Pt2AgCuAl6 (P3m1)

This crystal was derived from Ni2AgCuAl6 (P3m1; itself made from Al3Ni2 by substitution) by replacing Ni by Pt.

Method
We optimised the atoms and lattice with plane-wave r2SCAN in VASP, keeping the symmetry. For comparison we relaxed it with PBEsol (GPAW) and the machine-learned potential MACE-MPA-0.

Computing times, on virtual CPUs of a shared Intel Xeon server
Method | k-points | One run
r2SCAN (VASP) | 8×8×3 | not given
r2SCAN (GPAW) | 8×8×3 | 2.1 min on 6 CPUs
PBEsol (GPAW) | 8×8×3 | 2.6 min on 2 CPUs
rMS-RPBEl (VASP) | 8×8×3 | not given
rSCAN (GPAW) | 8×8×3 | 7.3 min on 2 CPUs
HSE06 (VASP) | 8×8×4 | not given
MACE-MPA-0 | n/a | under 1 s on 1 CPU
One run is the wall time to compute the 10-atom cell from scratch, at fixed geometry with those k-points, plus any analysis of its bands, orbitals and charges, which differs between methods. HSE06 (VASP) takes its exact exchange from every second k-point along each axis.

The density of states is a broadened average over interpolated bands, and can be 20% or more from the value at the Fermi level itself.

Structure
Trigonal, P3m1 (No. 156), with a = 4.228 Å, c = 10.310 Å
Al 1a (0, 0, 0.0218), 1b (1/3, 2/3, 0.3212), 1c (2/3, 1/3, 0.1769), 1a (0, 0, 0.4973), 1b (1/3, 2/3, 0.8200), 1c (2/3, 1/3, 0.6693)
Pt 1c (2/3, 1/3, 0.4136), 1b (1/3, 2/3, 0.5809)
Cu 1b (1/3, 2/3, 0.0790)
Ag 1c (2/3, 1/3, 0.9200)

Stability
At 0 K, MACE-MPA-0 finds no imaginary vibration in a supercell of 40 atoms.

Properties
Property | Method and value
Formation energy (eV/atom) | r2SCAN gives −0.584, PBEsol gives −0.530, MACE-MPA-0 gives −0.521
Volume per atom (Å³) | r2SCAN gives 15.96, PBEsol gives 15.96, MACE-MPA-0 gives 16.27
Bulk modulus (GPa) | MACE-MPA-0 gives 113
Density of states at E_F (states/eV per atom) | r2SCAN gives 0.19, PBEsol gives 0.21

It has no band gap in r2SCAN. It has none in HSE06 either. The force field EAM has no result, as it relaxes the crystal to another structure.